Crystal record: VTiCN (P2/m)

The starting structure is that of TiN (Fm-3m), with 1/2 of the N replaced by C and 1/2 of the Ti replaced by V in one ordered arrangement.

The geometry is from PBEsol (our DFT code, 420 eV cutoff) under symmetry constraints. Values from the hybrid HSE06 (our DFT code), the machine-learned potential PET-OMat-S and r2SCAN (our DFT code) follow a separate relaxation.

Computing times, on virtual CPUs of a shared Intel Xeon server
Method | k-points | One run
PBEsol (our DFT code) | 8×13×8 | 85 s on 1 CPU
r2SCAN (our DFT code) | 8×13×8 | 2.1 min on 1 CPU
TM (VASP) | 8×13×8 | not given
HSE06 (our DFT code) | 7×11×7 | 95 s on 4 CPUs
HISS (our DFT code) | 7×11×7 | 1.9 min on 4 CPUs
PET-OMat-S | n/a | under 1 s on 1 CPU
One run is the wall time to compute the 8-atom cell from scratch, at fixed geometry with those k-points, plus any analysis of its bands, orbitals and charges, which differs between methods.

The formation energy's elemental references include diamond-cubic C. HSE06 tends to make a metal's bands too wide and its moments too large, so a GGA is often nearer to measurement. The density of states is a broadened average over interpolated bands, and can be 20% or more from the value at the Fermi level itself.

Formation energy (eV/atom): PBEsol gives −1.169, HSE06 gives −1.145, PET-OMat-S gives −1.052, r2SCAN gives −1.214
Volume per atom (Å³): PBEsol gives 9.04, HSE06 gives 9.03, PET-OMat-S gives 9.38, r2SCAN gives 9.23
Bulk modulus (GPa): PBEsol gives 311, PET-OMat-S gives 279
Density of states at E_F (states/eV per atom): PBEsol gives 0.42, HSE06 gives 0.31, r2SCAN gives 0.42
Shear modulus (GPa): PBEsol gives 222, PET-OMat-S gives 176
Debye temperature from elasticity (K): PBEsol gives 983, PET-OMat-S gives 883

It has no band gap in PBEsol, and the states at the Fermi level are mainly V d and Ti d. It has none in HSE06 or HISS either.

At 0 K, PBEsol finds an imaginary vibration in a supercell of 128 atoms, which may only come from too few k-points.

The crystal is monoclinic (P2/m). Its primitive cell in fractional coordinates:
a, b, c = 5.104, 2.946, 5.105 Å; α, β, γ = 90°, 109.56°, 90°
C 0.2527 0.5 0.258
C 0.7473 0.5 0.742
N 0.249 0 0.7464
N 0.751 0 0.2536
Ti 0 0 0
Ti 0.5 0.5 0
V 0 0.5 0.5
V 0.5 0 0.5